Relaxed structures: In3Ga2As3Sb2

One point defect at a time was put into In3Ga2As3Sb2: Sb vacancy (next to 4 In); In-on-Sb antisite (next to 3 Ga and 1 In). The perfect cell has 30 atoms. Its lattice was held, and the atoms relaxed.

In3Ga2As3Sb2 (Cm), relaxed in r2SCAN (VASP):
{"group": "Cm", "cell": {"a": 7.494, "b": 4.327, "c": 17.896, "beta": 98.02}, "sites": [["As", "2a", 0.1018, 0.5, 0.8041], ["As", "2a", 0.3012, 0.5, 0.405], ["As", "2a", 0.4936, 0.5, 0.9821], ["Ga", "2a", 0.0558, 0.5, 0.6655], ["Ga", "2a", 0.448, 0.5, 0.843], ["In", "2a", 0.1514, 0, 0.4553], ["In", "2a", 0.2523, 0.5, 0.257], ["In", "2a", 0.3434, 0, 0.0316], ["Sb", "2a", 0.2055, 0, 0.615], ["Sb", "2a", 0.397, 0, 0.1914]]}

In3Ga2As3Sb2 (Cm), relaxed in PBE (VASP):
{"group": "Cm", "cell": {"a": 7.594, "b": 4.385, "c": 18.117, "beta": 98.03}, "sites": [["As", "2a", 0.1018, 0.5, 0.8045], ["As", "2a", 0.3015, 0.5, 0.4052], ["As", "2a", 0.4937, 0.5, 0.9824], ["Ga", "2a", 0.0553, 0.5, 0.6656], ["Ga", "2a", 0.4477, 0.5, 0.8426], ["In", "2a", 0.1517, 0, 0.4556], ["In", "2a", 0.2528, 0.5, 0.2574], ["In", "2a", 0.3432, 0, 0.0307], ["Sb", "2a", 0.2051, 0, 0.6151], ["Sb", "2a", 0.3972, 0, 0.1909]]}

A neutral Sb vacancy (next to 4 In) in In3Ga2As3Sb2 (Cm), 30-atom cell, spin-polarized, relaxed in r2SCAN (VASP):
29
Lattice="6.4901 -3.7471 0 6.4901 3.7471 0 -2.1634 1.249 17.7209" pbc="T T T"
As 0.056 -0.032 0.251
As 8.601 -0.028 0.25
As 4.325 0.06 0.25
Ga 0.01 -0.006 2.761
Ga 4.324 0.008 2.76
Ga 8.645 -0.001 2.76
As 6.486 -1.249 3.446
As 4.324 2.502 3.446
As 2.168 -1.252 3.465
Ga 6.487 -1.245 5.929
Ga 4.322 2.499 5.929
Ga 2.158 -1.246 5.953
Sb 4.332 -2.501 6.841
Sb 6.476 1.245 6.845
Sb 2.16 1.263 6.845
In 4.318 -2.493 9.706
In 2.166 1.235 9.712
In 6.503 1.253 9.712
As 0.015 -0.009 10.623
As 4.315 -0.011 10.625
As 8.657 0.015 10.625
In 0.474 -0.274 13.282
In 3.849 -0.291 13.282
In 8.666 0.559 13.282
Sb 6.497 -1.241 14.125
Sb 4.324 2.488 14.125
In 6.49 -1.247 16.943
In 4.325 2.497 16.943
In 2.166 -1.25 17.485

A neutral Sb vacancy (next to 4 In) in In3Ga2As3Sb2 (Cm), 30-atom cell, spin-polarized, relaxed in PBE (VASP):
29
Lattice="6.5768 -3.7971 0 6.5768 3.7971 0 -2.1923 1.2657 17.9396" pbc="T T T"
As 0.058 -0.034 0.258
As 8.71 -0.03 0.253
As 4.381 0.066 0.253
Ga 0.014 -0.008 2.799
Ga 4.382 0.013 2.795
Ga 8.756 -0.004 2.795
As 2.201 -1.271 3.512
As 6.57 -1.267 3.494
As 4.382 2.538 3.494
Ga 2.192 -1.266 6.031
Ga 6.575 -1.263 6.007
Ga 4.382 2.532 6.007
Sb 4.393 -2.537 6.931
Sb 2.191 1.278 6.927
Sb 6.566 1.261 6.927
In 4.371 -2.523 9.824
In 2.193 1.243 9.821
In 6.597 1.276 9.821
As 0.013 -0.007 10.745
As 4.377 -0.007 10.74
As 8.771 0.01 10.74
In 0.486 -0.281 13.43
In 3.918 -0.259 13.426
In 8.76 0.534 13.426
Sb 6.569 -1.274 14.305
Sb 4.388 2.542 14.305
In 6.574 -1.264 17.159
In 4.382 2.533 17.159
In 2.193 -1.266 17.755

A neutral In-on-Sb antisite (next to 3 Ga and 1 In) in In3Ga2As3Sb2 (Cm), 30-atom cell, relaxed in r2SCAN (VASP):
30
Lattice="6.4901 -3.7471 0 6.4901 3.7471 0 -2.1634 1.249 17.7209" pbc="T T T"
As 4.336 -0.002 0.31
As 8.657 -0.002 0.318
As 6.496 3.74 0.31
Ga 4.337 0.007 2.777
Ga 8.643 0.006 2.782
Ga 6.49 3.735 2.777
As 6.489 -1.262 3.445
As 2.174 -1.241 3.445
As 4.317 2.504 3.452
Ga 6.493 -1.207 5.895
Ga 4.363 2.477 5.904
Ga 8.618 2.475 5.895
Sb 4.328 -2.496 6.813
Sb 2.162 1.247 6.813
In 6.495 1.246 6.877
In 6.484 1.253 9.622
In 4.325 -2.497 9.667
In 2.161 1.25 9.667
As -0.002 0.002 10.565
As 4.324 0.001 10.565
As 8.65 0.002 10.561
In -0.002 0.026 13.163
In 4.303 -0.012 13.163
In 8.667 -0.008 13.159
Sb 4.339 2.491 14.344
Sb 6.487 -1.228 14.353
Sb 8.634 2.49 14.353
In 6.496 -1.25 17.179
In 4.335 2.494 17.167
In 8.657 2.494 17.179

A neutral In-on-Sb antisite (next to 3 Ga and 1 In) in In3Ga2As3Sb2 (Cm), 30-atom cell, relaxed in PBE (VASP):
30
Lattice="6.5768 -3.7971 0 6.5768 3.7971 0 -2.1923 1.2657 17.9396" pbc="T T T"
As 4.394 -0.002 0.306
As 8.772 -0.002 0.316
As 6.583 3.79 0.306
Ga 4.4 0.007 2.805
Ga 8.758 0.006 2.813
Ga 6.578 3.78 2.805
As 2.206 -1.258 3.492
As 6.577 -1.281 3.492
As 4.376 2.536 3.501
Ga 6.577 -1.226 5.978
Ga 4.417 2.513 5.99
Ga 8.734 2.512 5.978
Sb 4.383 -2.528 6.904
Sb 2.189 1.265 6.904
In 6.583 1.262 6.966
In 4.382 -2.53 9.791
In 2.19 1.267 9.791
In 6.568 1.271 9.751
As -0.003 0.003 10.694
As 4.381 0.001 10.694
As 8.765 0.002 10.688
In -0.001 0.029 13.327
In 4.359 -0.013 13.327
In 8.784 -0.009 13.322
Sb 6.575 -1.242 14.523
Sb 4.398 2.523 14.513
Sb 8.748 2.521 14.523
In 6.583 -1.266 17.383
In 4.393 2.527 17.37
In 8.772 2.526 17.383
